Computed properties of TiAlSi (P-62m)

TiAlSi was modelled from ScAlSi (P-62m) by replacing Sc by Ti.

r2SCAN: meta-GGA DFT (our DFT code), gave the structure
PBEsol: plane-wave DFT (our DFT code), relaxed for itself

Computing times, on virtual CPUs of a shared AMD EPYC server
Method | k-points | One run
r2SCAN (our DFT code) | 6×6×9 | 31 s on 1 CPU
PBEsol (our DFT code) | 6×6×9 | 17 s on 1 CPU
r2SCAN+SOC (VASP) | 6×6×9 | not given
HSE06 (our DFT code) | 6×6×9 | 51 s on 4 CPUs
PBEsol+DMFT (w2dynamics) | 12×8×8 | not given
One run is the wall time to compute the 9-atom cell from scratch, at fixed geometry with those k-points, plus any analysis of its bands, orbitals and charges, which differs between methods. DMFT's k-points and times are for primitive cells, which can have fewer atoms, and one run covers its bands and all the iterations of its loop.

The resistivity is only the part that phonons cause in a perfect, ordered crystal, by the Boltzmann equation with harmonic phonons and no thermal expansion. In tests, half of 74 compounds measured 1.1 to 2 times r2SCAN's value, or 1.2 to 2.1 times PBEsol's, in part from their defects. A quarter measured more, carbides often several times as much, and a few about a third less than was computed. With a mean free path under about 3 nm a real metal's resistivity begins to saturate. That is left out, and may be why PBEsol puts titanium's and vanadium's about 25% high. Vanadium's is 60% high in r2SCAN, which makes its coupling too strong. The mean over directions is the inverse of the mean conductivity, and is near a polycrystal's value.

The crystal is hexagonal (P-62m). Its primitive cell in extended XYZ format, in Å:
9
Lattice="6.6048 0 0 -3.3024 5.7199 0 0 0 3.5599" pbc="T T T"
Al 4.849 0 1.78
Al 0.878 1.521 1.78
Al -2.424 4.199 1.78
Si 0 0 0
Si 0 3.813 1.78
Si 3.302 1.907 1.78
Ti 2.589 0 0
Ti 2.008 3.478 0
Ti -1.294 2.242 0

Property | Method and value
Formation energy (eV/atom) | r2SCAN gives −0.451, PBEsol gives −0.479
Volume per atom (Å³) | r2SCAN gives 14.94, PBEsol gives 14.79
Resistivity from phonons at 300 K (mean over directions), in μΩ cm | r2SCAN gives 76.4, PBEsol gives 66.8
Bulk modulus (GPa) | PBEsol gives 133

It has no band gap in r2SCAN, and the states at the Fermi level are mainly Ti d. It has none in HSE06 either. Dynamical mean-field theory (PBEsol+DMFT in w2dynamics; U = 3.7 eV and J = 0.57 eV on Ti d) describes the paramagnet at 600 K. Such results depend on U and J. The paramagnet is a Fermi liquid. It has a mass enhancement of 1.2 and no large unscreened d moment.

At 0 K, r2SCAN finds no imaginary vibration in a supercell of 144 atoms.